Relaxed structures: Bi2Se3

Biaxial strain was applied to Bi2Se3 in the (10-10) plane. Positive strain is tensile. The atoms and the rest of the lattice relaxed, so that the only stress is the imposed one.

Bi2Se3 (P31c), -1% biaxial strain in the (10-10) plane, relaxed in r2SCAN (VASP):
{"group": "Cc", "cell": {"a": 9.668, "b": 17.037, "c": 7.395, "beta": 90.0}, "sites": [["Bi", "4a", 0.2689, 0.3856, 0.4908], ["Bi", "4a", 0.2876, 0.057, 0.991], ["Bi", "4a", 0.4432, 0.3272, 0.9911], ["Bi", "4a", 0.4991, 0.1673, 0.4988], ["Se", "4a", 0.0237, 0.1375, 0.1203], ["Se", "4a", 0.1968, 0.0803, 0.6193], ["Se", "4a", 0.2078, 0.2711, 0.7906], ["Se", "4a", 0.2812, 0.4416, 0.1195], ["Se", "4a", 0.3013, 0.2411, 0.2933], ["Se", "4a", 0.4904, 0.0338, 0.2923]]}

Bi2Se3 (P31c), -1% biaxial strain in the (10-10) plane, relaxed in PBEsol (VASP):
{"group": "Cc", "cell": {"a": 9.379, "b": 16.542, "c": 7.286, "beta": 90.0}, "sites": [["Bi", "4a", 0.254, 0.388, 0.4945], ["Bi", "4a", 0.292, 0.0654, 0.9942], ["Bi", "4a", 0.4536, 0.3212, 0.9949], ["Bi", "4a", 0.4992, 0.1679, 0.5087], ["Se", "4a", 0.0006, 0.4685, 0.7892], ["Se", "4a", 0.0205, 0.1402, 0.1172], ["Se", "4a", 0.2019, 0.0797, 0.616], ["Se", "4a", 0.2071, 0.2647, 0.7862], ["Se", "4a", 0.2791, 0.4392, 0.1167], ["Se", "4a", 0.2921, 0.2375, 0.2892]]}

Bi2Se3 (P31c), +1% biaxial strain in the (10-10) plane, relaxed in r2SCAN (VASP):
{"group": "Cc", "cell": {"a": 9.864, "b": 16.795, "c": 7.545, "beta": 90.0}, "sites": [["Bi", "4a", 0.0011, 0.3343, 0.5074], ["Bi", "4a", 0.2746, 0.3846, 0.0083], ["Bi", "4a", 0.285, 0.0566, 0.5089], ["Bi", "4a", 0.4406, 0.3296, 0.5085], ["Se", "4a", 0.0234, 0.1397, 0.3776], ["Se", "4a", 0.1952, 0.0817, 0.8771], ["Se", "4a", 0.2089, 0.2739, 0.7079], ["Se", "4a", 0.2796, 0.4434, 0.3767], ["Se", "4a", 0.3081, 0.2397, 0.2107], ["Se", "4a", 0.4836, 0.0302, 0.21]]}

Bi2Se3 (P31c), +1% biaxial strain in the (10-10) plane, relaxed in PBEsol (VASP):
{"group": "Cc", "cell": {"a": 9.569, "b": 16.281, "c": 7.434, "beta": 90.0}, "sites": [["Bi", "4a", 0.001, 0.3348, 0.4968], ["Bi", "4a", 0.2601, 0.3859, 0.0056], ["Bi", "4a", 0.2896, 0.0647, 0.5057], ["Bi", "4a", 0.4505, 0.3229, 0.5057], ["Se", "4a", 0.0206, 0.1422, 0.3806], ["Se", "4a", 0.2007, 0.0818, 0.88], ["Se", "4a", 0.2073, 0.2671, 0.7108], ["Se", "4a", 0.2771, 0.4404, 0.3801], ["Se", "4a", 0.2986, 0.2354, 0.2139], ["Se", "4a", 0.4945, 0.0271, 0.214]]}

Bi2Se3 (P31c), +2% biaxial strain in the (10-10) plane, relaxed in r2SCAN (VASP):
{"group": "Cc", "cell": {"a": 9.961, "b": 16.683, "c": 7.619, "beta": 90.0}, "sites": [["Bi", "4a", 0.0022, 0.3354, 0.5111], ["Bi", "4a", 0.2779, 0.3842, 0.0071], ["Bi", "4a", 0.2829, 0.0564, 0.5088], ["Bi", "4a", 0.4394, 0.3311, 0.5074], ["Se", "4a", 0.0237, 0.1411, 0.3764], ["Se", "4a", 0.194, 0.0825, 0.8759], ["Se", "4a", 0.2097, 0.2756, 0.7073], ["Se", "4a", 0.2787, 0.4445, 0.3745], ["Se", "4a", 0.3118, 0.2392, 0.213], ["Se", "4a", 0.4797, 0.0283, 0.2118]]}

Bi2Se3 (P31c), +2% biaxial strain in the (10-10) plane, relaxed in PBEsol (VASP):
{"group": "Cc", "cell": {"a": 9.663, "b": 16.16, "c": 7.507, "beta": 90.0}, "sites": [["Bi", "4a", 0.002, 0.3366, 0.4998], ["Bi", "4a", 0.2635, 0.3849, 0.0051], ["Bi", "4a", 0.288, 0.0645, 0.5058], ["Bi", "4a", 0.4488, 0.324, 0.5055], ["Se", "4a", 0.0209, 0.1435, 0.3794], ["Se", "4a", 0.1998, 0.0828, 0.8786], ["Se", "4a", 0.2077, 0.2685, 0.7093], ["Se", "4a", 0.2761, 0.4411, 0.3781], ["Se", "4a", 0.3022, 0.2344, 0.2157], ["Se", "4a", 0.4911, 0.0248, 0.2159]]}

Bi2Se3 (P31c), +2% biaxial strain in the (10-10) plane, other dimensions held, relaxed in r2SCAN (VASP):
{"group": "Cc", "cell": {"a": 9.961, "b": 16.915, "c": 7.619, "beta": 90.0}, "sites": [["Bi", "4a", 0.0012, 0.3345, 0.513], ["Bi", "4a", 0.2798, 0.3846, 0.0074], ["Bi", "4a", 0.2821, 0.0544, 0.5085], ["Bi", "4a", 0.4382, 0.3324, 0.5075], ["Se", "4a", 0.0253, 0.1402, 0.3756], ["Se", "4a", 0.1942, 0.0828, 0.8755], ["Se", "4a", 0.2103, 0.2765, 0.7084], ["Se", "4a", 0.2784, 0.4445, 0.3744], ["Se", "4a", 0.3117, 0.2413, 0.2118], ["Se", "4a", 0.4788, 0.0306, 0.211]]}

Bi2Se3 (P31c), +2% biaxial strain in the (10-10) plane, other dimensions held, relaxed in PBEsol (VASP):
{"group": "Cc", "cell": {"a": 9.663, "b": 16.409, "c": 7.507, "beta": 90.0}, "sites": [["Bi", "4a", 0.0011, 0.3351, 0.502], ["Bi", "4a", 0.2662, 0.3852, 0.0052], ["Bi", "4a", 0.2877, 0.0617, 0.5054], ["Bi", "4a", 0.4464, 0.3256, 0.5054], ["Se", "4a", 0.0231, 0.1432, 0.3789], ["Se", "4a", 0.2003, 0.0835, 0.8784], ["Se", "4a", 0.2084, 0.2693, 0.7109], ["Se", "4a", 0.2748, 0.4414, 0.3782], ["Se", "4a", 0.3017, 0.2367, 0.2146], ["Se", "4a", 0.4904, 0.0273, 0.2143]]}
